Relaxed structures: BaSrBi

Films of BaSrBi with (100) faces were cut to different thicknesses. Each has the bulk's composition, and bare surfaces. Indices refer to the conventional cell of the ordered crystal (I4/mmm). The in-plane lattice was held at the bulk's, and all atoms relaxed.

The (100) surface of BaSrBi (I4/mmm), 5.1 Å film, relaxed in PBEsol (VASP):
12
Lattice="18.5548 0 0 0 5.0796 0 0 0 15.54" pbc="T T F"
Ba 0 0 5.391
Sr 3.776 2.54 6.393
Sr 14.779 2.54 6.393
Ba 9.277 0 6.821
Bi 6.9 2.54 7.597
Bi 11.655 2.54 7.597
Bi 2.378 0 7.943
Bi 16.177 0 7.943
Ba 0 2.54 8.719
Sr 5.502 0 9.147
Sr 13.053 0 9.147
Ba 9.277 2.54 10.149

The (100) surface of BaSrBi (I4/mmm), 7.6 Å film, relaxed in PBEsol (VASP):
18
Lattice="18.5548 0 0 0 5.0796 0 0 0 18.0799" pbc="T T F"
Ba 9.277 0 5.647
Ba 0 0 6.166
Bi 6.854 2.54 6.618
Bi 11.701 2.54 6.618
Sr 3.608 2.54 6.869
Sr 14.946 2.54 6.869
Bi 2.579 0 9.04
Sr 6.156 0 9.04
Sr 12.399 0 9.04
Bi 15.976 0 9.04
Ba 0 2.54 9.04
Ba 9.277 2.54 9.04
Sr 3.608 2.54 11.211
Sr 14.946 2.54 11.211
Bi 6.854 2.54 11.462
Bi 11.701 2.54 11.462
Ba 0 0 11.914
Ba 9.277 0 12.433

The (100) surface of BaSrBi (I4/mmm), 10.2 Å film, relaxed in PBEsol (VASP):
24
Lattice="18.5548 0 0 0 5.0796 0 0 0 20.6199" pbc="T T F"
Ba 0 0 5.606
Ba 9.277 0 6.116
Sr 3.642 2.54 6.764
Sr 14.913 2.54 6.764
Bi 6.859 2.54 6.94
Bi 11.696 2.54 6.94
Ba 0 2.54 8.613
Bi 2.577 0 8.682
Bi 15.978 0 8.682
Sr 6.038 0 9.151
Sr 12.517 0 9.151
Ba 9.277 2.54 9.328
Ba 0 0 11.292
Sr 3.24 2.54 11.469
Sr 15.315 2.54 11.469
Bi 6.701 2.54 11.938
Bi 11.854 2.54 11.938
Ba 9.277 0 12.007
Bi 2.418 0 13.679
Bi 16.136 0 13.679
Sr 5.636 0 13.856
Sr 12.919 0 13.856
Ba 0 2.54 14.504
Ba 9.277 2.54 15.014
